Crystal record: Sr2Pd6CuAg3 (P-6m2)

This crystal was modelled from SrPd3Au2 (P6/mmm) by replacing Au by Cu, then replacing 75% of the Cu by Ag in an ordered pattern.

We optimised the atoms and lattice with plane-wave r2SCAN in VASP, keeping the symmetry. For comparison we relaxed it with PBEsol (VASP), the machine-learned potential MACE-MPA-0 and BEEF-vdW (VASP).

Computing times, on virtual CPUs of a shared Intel Xeon server
Method | k-points | One run
r2SCAN (VASP) | 7×7×4 | not given
r2SCAN (GPAW) | 7×7×4 | 4.5 min on 8 CPUs
PBEsol (VASP) | 7×7×4 | not given
BEEF-vdW (VASP) | 7×7×4 | not given
MACE-MPA-0 | n/a | under 1 s on 1 CPU
One run is the wall time to compute the 12-atom cell from scratch, at fixed geometry with those k-points, plus any analysis of its bands, orbitals and charges, which differs between methods.

BEEF-vdW is a GGA with nonlocal correlation for dispersion forces, fitted with surface chemistry in mind. The density of states is a broadened average over interpolated bands, and can be 20% or more from the value at the Fermi level itself.

The crystal is hexagonal (P-6m2). Its primitive cell in fractional coordinates:
a, b, c = 5.515, 5.515, 8.735 Å; α, β, γ = 90°, 90°, 120°
Sr 0 0 0
Sr 0 0 0.5
Pd 0.5022 0.0043 0.2436
Pd 0.5022 0.0043 0.7564
Pd 0.5022 0.4978 0.2436
Pd 0.5022 0.4978 0.7564
Pd 0.9957 0.4978 0.2436
Pd 0.9957 0.4978 0.7564
Ag 0.3333 0.6667 0
Ag 0.3333 0.6667 0.5
Ag 0.6667 0.3333 0.5
Cu 0.6667 0.3333 0

Method | Formation energy (eV/atom) | Volume per atom (Å³) | Bulk modulus (GPa) | Density of states within 0.4 eV of E_F (states/eV per atom)
r2SCAN | −0.364 | 19.18 | n/a | 0.38
PBEsol | −0.316 | 18.58 | n/a | 0.42
MACE-MPA-0 | −0.350 | 19.77 | 83 | n/a
BEEF-vdW | −0.363 | 20.36 | n/a | 0.41

It has no band gap in r2SCAN, and the states at the Fermi level are mainly Pd d.

At 0 K, MACE-MPA-0 finds no imaginary vibration in a supercell of 48 atoms. Its r2SCAN energy of mixing from SrPd3Cu2 and SrPd3Ag2 in the P6/mmm structure is +12 meV/atom.